Monoclinic Pb8TeSSe6 from first principles

Pb8TeSSe6 was derived from Pb4SSe3 (R-3m; itself made from PbSe by substitution) by replacing 50% of the S by Te in an ordered pattern.

We optimised the atoms and lattice with plane-wave r2SCAN in VASP, keeping the symmetry. We then ran the hybrid HSE06 (VASP) on the result. For comparison we relaxed it with PBEsol (Quantum ESPRESSO).

Computing times, on virtual CPUs of a shared server
Method | k-points | One run
r2SCAN (VASP) | 6×3×2 | not given
r2SCAN (GPAW) | 6×3×2 | 8.1 min on 8 CPUs
PBEsol (Quantum ESPRESSO) | 6×3×2 | not given
GLLB-SC (GPAW) | 6×3×2 | 2.4 min on 4 CPUs
HSE06 (VASP) | 3×2×1 | not given
One run is the wall time to compute the 16-atom cell from scratch, at fixed geometry with those k-points, plus any analysis of its bands, orbitals and charges, which differs between methods.

Spin-orbit coupling is left out of the properties listed below, though the crystal holds Pb and Te. The formation energy's elemental references include the S8 molecule.

The crystal is monoclinic (P2/m). Its primitive cell in extended XYZ format, in Å:
16
Lattice="-4.3843 0 0 0 0.0037 7.5859 0 14.3247 -2.5217" pbc="T T T"
Te -2.192 7.162 -1.261
S 0 7.164 2.532
Se 0 10.702 0.012
Se -2.192 10.838 3.795
Se 0 0 0
Se -2.192 0.002 3.793
Se 0 3.627 5.052
Se -2.192 3.49 1.269
Pb 0 5.285 0.107
Pb -2.192 5.392 3.689
Pb 0 9.043 4.957
Pb -2.192 8.936 1.375
Pb -2.192 12.527 -1.237
Pb 0 12.568 2.516
Pb -2.192 1.802 6.301
Pb 0 1.76 2.548

Method | Band gap (eV) | Formation energy (eV/atom) | Volume per atom (Å³)
r2SCAN | 0.59 | −0.648 | 29.78
HSE06 | 0.76 | n/a | n/a
PBEsol | 0.09 | −0.512 | 28.59

In r2SCAN the gap is direct in this ordered cell; the valence edge is mainly Se p and Pb s; the conduction edge is mainly Pb p. The tight-binding model GFN1-xTB disagrees on the volume per atom, giving 26.08 Å³.

At 0 K, the machine-learned potential MACE-MPA-0 finds a vibration that is very soft or unstable. Its r2SCAN energy of mixing from Pb4SSe3 and Pb4TeSe3 in the R-3m structure is +8 meV/atom.